Relaxed structures: PtVMoSe6

In PtVMoSe6, every Se atom was replaced by S or Te. Each began in the structure of PtVMoSe6, and the atoms and the lattice relaxed within its symmetry.

PtVMoSe6 (Cm), relaxed in rev-vdW-DF2 (VASP):
{"group": "Cm", "cell": {"a": 12.983, "b": 3.427, "c": 8.428, "beta": 104.14}, "sites": [["Mo", "2a", 0.4723, 0.5, 0.9611], ["Pt", "2a", 0.1677, 0.5, 0.3353], ["Se", "2a", 0.0201, 0, 0.2835], ["Se", "2a", 0.1278, 0.5, 0.0263], ["Se", "2a", 0.2105, 0.5, 0.6431], ["Se", "2a", 0.3142, 0, 0.3894], ["Se", "2a", 0.3355, 0, 0.9852], ["Se", "2a", 0.4909, 0.5, 0.6723], ["V", "2a", 0.3611, 0, 0.704]]}

PtVMoS6 (Cm), relaxed in rev-vdW-DF2 (VASP):
{"group": "Cm", "cell": {"a": 12.225, "b": 3.304, "c": 8.005, "beta": 103.43}, "sites": [["Mo", "2a", 0.4752, 0.5, 0.9661], ["Pt", "2a", 0.1683, 0.5, 0.336], ["S", "2a", 0.0228, 0, 0.2884], ["S", "2a", 0.1297, 0.5, 0.0278], ["S", "2a", 0.2085, 0.5, 0.6418], ["S", "2a", 0.3123, 0, 0.385], ["S", "2a", 0.3384, 0, 0.9826], ["S", "2a", 0.487, 0.5, 0.6745], ["V", "2a", 0.3578, 0, 0.6979]]}

PtVMoTe6 (Cm), relaxed in rev-vdW-DF2 (VASP):
{"group": "Cm", "cell": {"a": 14.025, "b": 3.676, "c": 9.016, "beta": 104.57}, "sites": [["Mo", "2a", 0.4687, 0.5, 0.9551], ["Pt", "2a", 0.1672, 0.5, 0.334], ["Te", "2a", 0.0211, 0, 0.2763], ["Te", "2a", 0.1237, 0.5, 0.0242], ["Te", "2a", 0.2137, 0.5, 0.6443], ["Te", "2a", 0.3128, 0, 0.3953], ["Te", "2a", 0.3337, 0, 0.99], ["Te", "2a", 0.4942, 0.5, 0.6693], ["V", "2a", 0.3648, 0, 0.7116]]}

PtVMoS6 (Cm), held on the lattice of PtVMoSe6, relaxed in r2SCAN+rVV10 (VASP):
{"group": "Cm", "cell": {"a": 13.093, "b": 3.44, "c": 8.484, "beta": 105.32}, "sites": [["Mo", "2a", 0.4777, 0.5, 0.9677], ["Pt", "2a", 0.1684, 0.5, 0.3359], ["S", "2a", 0.0355, 0, 0.285], ["S", "2a", 0.1214, 0.5, 0.0376], ["S", "2a", 0.216, 0.5, 0.6313], ["S", "2a", 0.2994, 0, 0.3878], ["S", "2a", 0.3513, 0, 0.9727], ["S", "2a", 0.4748, 0.5, 0.6857], ["V", "2a", 0.3555, 0, 0.6962]]}

PtVMoS6 (Cm), held on the lattice of PtVMoSe6, relaxed in rev-vdW-DF2 (VASP):
{"group": "Cm", "cell": {"a": 12.981, "b": 3.428, "c": 8.427, "beta": 104.12}, "sites": [["Mo", "2a", 0.477, 0.5, 0.9661], ["Pt", "2a", 0.1683, 0.5, 0.3361], ["S", "2a", 0.033, 0, 0.2836], ["S", "2a", 0.1219, 0.5, 0.035], ["S", "2a", 0.2156, 0.5, 0.6343], ["S", "2a", 0.3017, 0, 0.3893], ["S", "2a", 0.3488, 0, 0.9756], ["S", "2a", 0.4773, 0.5, 0.6822], ["V", "2a", 0.3566, 0, 0.6977]]}
